Relaxed structures: SrMn2Sb2

In SrMn2Sb2, every Mn atom was replaced by Cr, Fe or Ni. Each began in the structure of SrMn2Sb2, and the atoms and the lattice relaxed within its symmetry.

SrMn2Sb2 (P-3m1), spin-polarized, not the ground state, relaxed in LDA (VASP) (doubtful):
{"group": "P-3m1", "cell": {"a": 4.125, "c": 7.795}, "sites": [["Mn", "2d", "1/3", "2/3", 0.3995], ["Sb", "2d", "1/3", "2/3", 0.7221], ["Sr", "1a", 0, 0, 0]]}

SrMn2Sb2 (P-3m1), spin-polarized, not the ground state, relaxed in MS-B86bl (VASP) (doubtful):
{"group": "P-3m1", "cell": {"a": 4.639, "c": 7.852}, "sites": [["Mn", "2d", "1/3", "2/3", 0.3726], ["Sb", "2d", "1/3", "2/3", 0.733], ["Sr", "1a", 0, 0, 0]]}

SrMn2Sb2 (P-3m1), spin-polarized, not the ground state, relaxed in HSE12s (our DFT code) (doubtful):
{"group": "P-3m1", "cell": {"a": 4.699, "c": 7.834}, "sites": [["Mn", "2d", "1/3", "2/3", 0.3719], ["Sb", "2d", "1/3", "2/3", 0.7406], ["Sr", "1a", 0, 0, 0]]}

SrCr2Sb2 (P-3m1), spin-polarized, relaxed in LDA (VASP):
{"group": "P-3m1", "cell": {"a": 4.421, "c": 7.52}, "sites": [["Cr", "2d", "1/3", "2/3", 0.3753], ["Sb", "2d", "1/3", "2/3", 0.7274], ["Sr", "1a", 0, 0, 0]]}

SrCr2Sb2 (P-3m1), spin-polarized, relaxed in r2SCAN (VASP):
{"group": "P-3m1", "cell": {"a": 4.604, "c": 7.673}, "sites": [["Cr", "2d", "1/3", "2/3", 0.3733], ["Sb", "2d", "1/3", "2/3", 0.7295], ["Sr", "1a", 0, 0, 0]]}

SrCr2Sb2 (P-3m1), spin-polarized, relaxed in MS-B86bl (VASP):
{"group": "P-3m1", "cell": {"a": 4.615, "c": 7.709}, "sites": [["Cr", "2d", "1/3", "2/3", 0.3728], ["Sb", "2d", "1/3", "2/3", 0.727], ["Sr", "1a", 0, 0, 0]]}

SrCr2Sb2 (P-3m1), spin-polarized, relaxed in HSE06 (our DFT code):
{"group": "P-3m1", "cell": {"a": 4.625, "c": 7.627}, "sites": [["Cr", "2d", "1/3", "2/3", 0.3736], ["Sb", "2d", "1/3", "2/3", 0.7306], ["Sr", "1a", 0, 0, 0]]}

SrCr2Sb2 (P-3m1), spin-polarized, relaxed in HSE12s (our DFT code):
{"group": "P-3m1", "cell": {"a": 4.65, "c": 7.633}, "sites": [["Cr", "2d", "1/3", "2/3", 0.373], ["Sb", "2d", "1/3", "2/3", 0.7315], ["Sr", "1a", 0, 0, 0]]}

SrFe2Sb2 (P-3m1), spin-polarized, relaxed in LDA (VASP):
{"group": "P-3m1", "cell": {"a": 3.929, "c": 8.276}, "sites": [["Fe", "2d", "1/3", "2/3", 0.423], ["Sb", "2d", "1/3", "2/3", 0.7223], ["Sr", "1a", 0, 0, 0]]}

SrFe2Sb2 (P-3m1), spin-polarized, relaxed in r2SCAN (VASP) (doubtful):
{"group": "P-3m1", "cell": {"a": 4.201, "c": 8.221}, "sites": [["Fe", "2d", "1/3", "2/3", 0.4118], ["Sb", "2d", "1/3", "2/3", 0.7266], ["Sr", "1a", 0, 0, 0]]}

SrFe2Sb2 (P-3m1), spin-polarized, relaxed in MS-B86bl (VASP):
{"group": "P-3m1", "cell": {"a": 4.131, "c": 8.355}, "sites": [["Fe", "2d", "1/3", "2/3", 0.4155], ["Sb", "2d", "1/3", "2/3", 0.7234], ["Sr", "1a", 0, 0, 0]]}

SrFe2Sb2 (P-3m1), spin-polarized, relaxed in HSE06 (our DFT code) (doubtful):
{"group": "P-3m1", "cell": {"a": 4.332, "c": 8.115}, "sites": [["Fe", "2d", "1/3", "2/3", 0.4044], ["Sb", "2d", "1/3", "2/3", 0.7318], ["Sr", "1a", 0, 0, 0]]}

SrFe2Sb2 (P-3m1), spin-polarized, relaxed in HSE12s (our DFT code) (doubtful):
{"group": "P-3m1", "cell": {"a": 4.386, "c": 8.063}, "sites": [["Fe", "2d", "1/3", "2/3", 0.4005], ["Sb", "2d", "1/3", "2/3", 0.733], ["Sr", "1a", 0, 0, 0]]}

SrNi2Sb2 (P-3m1), relaxed in LDA (VASP):
{"group": "P-3m1", "cell": {"a": 4.219, "c": 7.186}, "sites": [["Ni", "2d", "1/3", "2/3", 0.3544], ["Sb", "2d", "1/3", "2/3", 0.6955], ["Sr", "1a", 0, 0, 0]]}

SrNi2Sb2 (P-3m1), relaxed in r2SCAN (VASP):
{"group": "P-3m1", "cell": {"a": 4.287, "c": 7.368}, "sites": [["Ni", "2d", "1/3", "2/3", 0.3582], ["Sb", "2d", "1/3", "2/3", 0.6946], ["Sr", "1a", 0, 0, 0]]}

SrNi2Sb2 (P-3m1), relaxed in MS-B86bl (VASP):
{"group": "P-3m1", "cell": {"a": 4.303, "c": 7.36}, "sites": [["Ni", "2d", "1/3", "2/3", 0.3479], ["Sb", "2d", "1/3", "2/3", 0.6859], ["Sr", "1a", 0, 0, 0]]}

SrNi2Sb2 (P-3m1), relaxed in HSE06 (our DFT code):
{"group": "P-3m1", "cell": {"a": 4.314, "c": 7.229}, "sites": [["Ni", "2d", "1/3", "2/3", 0.3392], ["Sb", "2d", "1/3", "2/3", 0.6798], ["Sr", "1a", 0, 0, 0]]}

SrNi2Sb2 (P-3m1), relaxed in HSE12s (our DFT code):
{"group": "P-3m1", "cell": {"a": 4.309, "c": 7.214}, "sites": [["Ni", "2d", "1/3", "2/3", 0.3357], ["Sb", "2d", "1/3", "2/3", 0.6758], ["Sr", "1a", 0, 0, 0]]}

SrFe2Sb2 (P-3m1), held on the lattice of SrMn2Sb2, spin-polarized, relaxed in PBEsol (our DFT code):
{"group": "P-3m1", "cell": {"a": 4.259, "c": 7.897}, "sites": [["Fe", "2d", "1/3", "2/3", 0.406], ["Sb", "2d", "1/3", "2/3", 0.7233], ["Sr", "1a", 0, 0, 0]]}

SrFe2Sb2 (P-3m1), held on the lattice of SrMn2Sb2, spin-polarized, relaxed in LDA (VASP):
{"group": "P-3m1", "cell": {"a": 4.124, "c": 7.796}, "sites": [["Fe", "2d", "1/3", "2/3", 0.4065], ["Sb", "2d", "1/3", "2/3", 0.7197], ["Sr", "1a", 0, 0, 0]]}

SrFe2Sb2 (P-3m1), held on the lattice of SrMn2Sb2, spin-polarized, relaxed in r2SCAN (VASP) (doubtful):
{"group": "P-3m1", "cell": {"a": 4.643, "c": 7.814}, "sites": [["Fe", "2d", "1/3", "2/3", 0.3916], ["Sb", "2d", "1/3", "2/3", 0.7302], ["Sr", "1a", 0, 0, 0]]}

SrFe2Sb2 (P-3m1), held on the lattice of SrMn2Sb2, spin-polarized, relaxed in MS-B86bl (VASP) (doubtful: it relaxed to a cell whose proportions differ from the given one's by over 8%):
{"group": "P-3m1", "cell": {"a": 4.629, "c": 7.883}, "sites": [["Fe", "2d", "1/3", "2/3", 0.3973], ["Sb", "2d", "1/3", "2/3", 0.7274], ["Sr", "1a", 0, 0, 0]]}

SrFe2Sb2 (P-3m1), held on the lattice of SrMn2Sb2, spin-polarized, relaxed in HSE06 (our DFT code) (doubtful):
{"group": "P-3m1", "cell": {"a": 4.674, "c": 7.818}, "sites": [["Fe", "2d", "1/3", "2/3", 0.3883], ["Sb", "2d", "1/3", "2/3", 0.7304], ["Sr", "1a", 0, 0, 0]]}

SrFe2Sb2 (P-3m1), held on the lattice of SrMn2Sb2, spin-polarized, relaxed in HSE12s (our DFT code) (doubtful):
{"group": "P-3m1", "cell": {"a": 4.699, "c": 7.836}, "sites": [["Fe", "2d", "1/3", "2/3", 0.388], ["Sb", "2d", "1/3", "2/3", 0.7314], ["Sr", "1a", 0, 0, 0]]}
